Relaxed structures: MgSn3

One point defect at a time was put into MgSn3: Mg vacancy; Sn vacancy (site 2 of 2). The perfect cell has 32 atoms. Its lattice was held, and the atoms relaxed.

MgSn3 (I4/mmm), relaxed in r2SCAN (our DFT code):
{"group": "I4/mmm", "cell": {"a": 4.682, "c": 9.302}, "sites": [["Mg", "2a", 0, 0, 0], ["Sn", "2b", 0, 0, 0.5], ["Sn", "4d", 0, 0.5, 0.25]]}

MgSn3 (I4/mmm), relaxed in BEEF-vdW (VASP):
{"group": "I4/mmm", "cell": {"a": 4.763, "c": 9.451}, "sites": [["Mg", "2a", 0, 0, 0], ["Sn", "2b", 0, 0, 0.5], ["Sn", "4d", 0, 0.5, 0.25]]}

MgSn3 (I4/mmm), relaxed in r2SCAN+SOC (our DFT code):
{"group": "I4/mmm", "cell": {"a": 4.68, "c": 9.305}, "sites": [["Mg", "2a", 0, 0, 0], ["Sn", "2b", 0, 0, 0.5], ["Sn", "4d", 0, 0.5, 0.25]]}

MgSn3 (I4/mmm), relaxed in rev-vdW-DF2 (CP2K):
{"group": "I4/mmm", "cell": {"a": 4.81, "c": 9.591}, "sites": [["Mg", "2a", 0, 0, 0], ["Sn", "2b", 0, 0, 0.5], ["Sn", "4d", 0, 0.5, 0.25]]}

A neutral Mg vacancy in MgSn3 (I4/mmm), 32-atom cell, relaxed in r2SCAN (our DFT code):
{"group": "I4/mmm", "cell": {"a": 9.365, "c": 18.603}, "sites": [["Mg", "2b", 0, 0, 0.5], ["Mg", "4c", 0, 0.5, 0], ["Mg", "8f", 0.25, 0.25, 0.25], ["Sn", "4d", 0, 0.5, 0.25], ["Sn", "4e", 0, 0, 0.2488], ["Sn", "8h", 0.2456, 0.2456, 0], ["Sn", "16n", 0, 0.2486, 0.3755], ["Sn", "16n", 0, 0.249, 0.1235]]}

A neutral Mg vacancy in MgSn3 (I4/mmm), 32-atom cell, relaxed in PBEsol (our DFT code):
{"group": "I4/mmm", "cell": {"a": 9.314, "c": 18.437}, "sites": [["Mg", "2b", 0, 0, 0.5], ["Mg", "4c", 0, 0.5, 0], ["Mg", "8f", 0.25, 0.25, 0.25], ["Sn", "4d", 0, 0.5, 0.25], ["Sn", "4e", 0, 0, 0.2504], ["Sn", "8h", 0.2453, 0.2453, 0], ["Sn", "16n", 0, 0.2474, 0.1241], ["Sn", "16n", 0, 0.2495, 0.3762]]}

A neutral Mg vacancy in MgSn3 (I4/mmm), 32-atom cell, relaxed in BEEF-vdW (VASP):
{"group": "I4/mmm", "cell": {"a": 9.527, "c": 18.902}, "sites": [["Mg", "2b", 0, 0, 0.5], ["Mg", "4c", 0, 0.5, 0], ["Mg", "8f", 0.25, 0.25, 0.25], ["Sn", "4d", 0, 0.5, 0.25], ["Sn", "4e", 0, 0, 0.2536], ["Sn", "8h", 0.2445, 0.2445, 0], ["Sn", "16n", 0, 0.2488, 0.1276], ["Sn", "16n", 0, 0.2498, 0.3792]]}

A neutral Mg vacancy in MgSn3 (I4/mmm), 32-atom cell, relaxed in r2SCAN+SOC (our DFT code):
{"group": "I4/mmm", "cell": {"a": 9.36, "c": 18.61}, "sites": [["Mg", "2b", 0, 0, 0.5], ["Mg", "4c", 0, 0.5, 0], ["Mg", "8f", 0.25, 0.25, 0.25], ["Sn", "4d", 0, 0.5, 0.25], ["Sn", "4e", 0, 0, 0.2486], ["Sn", "8h", 0.2454, 0.2454, 0], ["Sn", "16n", 0, 0.2486, 0.3754], ["Sn", "16n", 0, 0.2491, 0.1235]]}

A neutral Mg vacancy in MgSn3 (I4/mmm), 32-atom cell, relaxed in rev-vdW-DF2 (CP2K):
{"group": "I4/mmm", "cell": {"a": 9.619, "c": 19.182}, "sites": [["Mg", "2b", 0, 0, 0.5], ["Mg", "4c", 0, 0.5, 0], ["Mg", "8f", 0.25, 0.25, 0.25], ["Sn", "4d", 0, 0.5, 0.25], ["Sn", "4e", 0, 0, 0.259], ["Sn", "8h", 0.2351, 0.2351, 0], ["Sn", "16n", 0, 0.2471, 0.1307], ["Sn", "16n", 0, 0.2512, 0.3835]]}

A neutral Sn vacancy (site 2 of 2) in MgSn3 (I4/mmm), 32-atom cell, relaxed in r2SCAN (our DFT code):
{"group": "I-4m2", "cell": {"a": 9.365, "c": 18.603}, "sites": [["Mg", "8i", 0, 0.2523, 0.6255], ["Mg", "8i", 0, 0.2573, 0.1238], ["Sn", "2a", 0, 0, 0], ["Sn", "2c", 0, 0.5, 0.25], ["Sn", "2d", 0, 0.5, 0.75], ["Sn", "4e", 0, 0, 0.253], ["Sn", "4f", 0, 0.5, 0.5031], ["Sn", "8g", 0.2405, 0.2405, 0.5], ["Sn", "8h", 0.2493, 0.2507, 0.25], ["Sn", "8i", 0, 0.239, 0.3812], ["Sn", "8i", 0, 0.2456, 0.8772]]}

A neutral Sn vacancy (site 2 of 2) in MgSn3 (I4/mmm), 32-atom cell, relaxed in PBEsol (our DFT code):
{"group": "I-4m2", "cell": {"a": 9.314, "c": 18.437}, "sites": [["Mg", "8i", 0, 0.2485, 0.6242], ["Mg", "8i", 0, 0.2532, 0.1234], ["Sn", "2a", 0, 0, 0], ["Sn", "2c", 0, 0.5, 0.25], ["Sn", "2d", 0, 0.5, 0.75], ["Sn", "4e", 0, 0, 0.2499], ["Sn", "4f", 0, 0.5, 0.5007], ["Sn", "8g", 0.242, 0.242, 0.5], ["Sn", "8h", 0.2499, 0.2501, 0.25], ["Sn", "8i", 0, 0.2413, 0.3792], ["Sn", "8i", 0, 0.2489, 0.8771]]}

A neutral Sn vacancy (site 2 of 2) in MgSn3 (I4/mmm), 32-atom cell, relaxed in BEEF-vdW (VASP):
{"group": "I-4m2", "cell": {"a": 9.527, "c": 18.902}, "sites": [["Mg", "8i", 0, 0.2527, 0.625], ["Mg", "8i", 0, 0.2545, 0.1232], ["Sn", "2a", 0, 0, 0], ["Sn", "2c", 0, 0.5, 0.25], ["Sn", "2d", 0, 0.5, 0.75], ["Sn", "4e", 0, 0, 0.2481], ["Sn", "4f", 0, 0.5, 0.0015], ["Sn", "8g", 0.24, 0.24, 0.5], ["Sn", "8h", 0.2498, 0.2502, 0.25], ["Sn", "8i", 0, 0.2371, 0.3783], ["Sn", "8i", 0, 0.2482, 0.8781]]}

A neutral Sn vacancy (site 2 of 2) in MgSn3 (I4/mmm), 32-atom cell, relaxed in r2SCAN+SOC (our DFT code):
{"group": "I-4m2", "cell": {"a": 9.36, "c": 18.61}, "sites": [["Mg", "8i", 0, 0.2525, 0.6255], ["Mg", "8i", 0, 0.2578, 0.1238], ["Sn", "2a", 0, 0, 0], ["Sn", "2c", 0, 0.5, 0.25], ["Sn", "2d", 0, 0.5, 0.75], ["Sn", "4e", 0, 0, 0.2533], ["Sn", "4f", 0, 0.5, 0.5033], ["Sn", "8g", 0.2404, 0.2404, 0.5], ["Sn", "8h", 0.2492, 0.2508, 0.25], ["Sn", "8i", 0, 0.2387, 0.3813], ["Sn", "8i", 0, 0.2453, 0.8771]]}
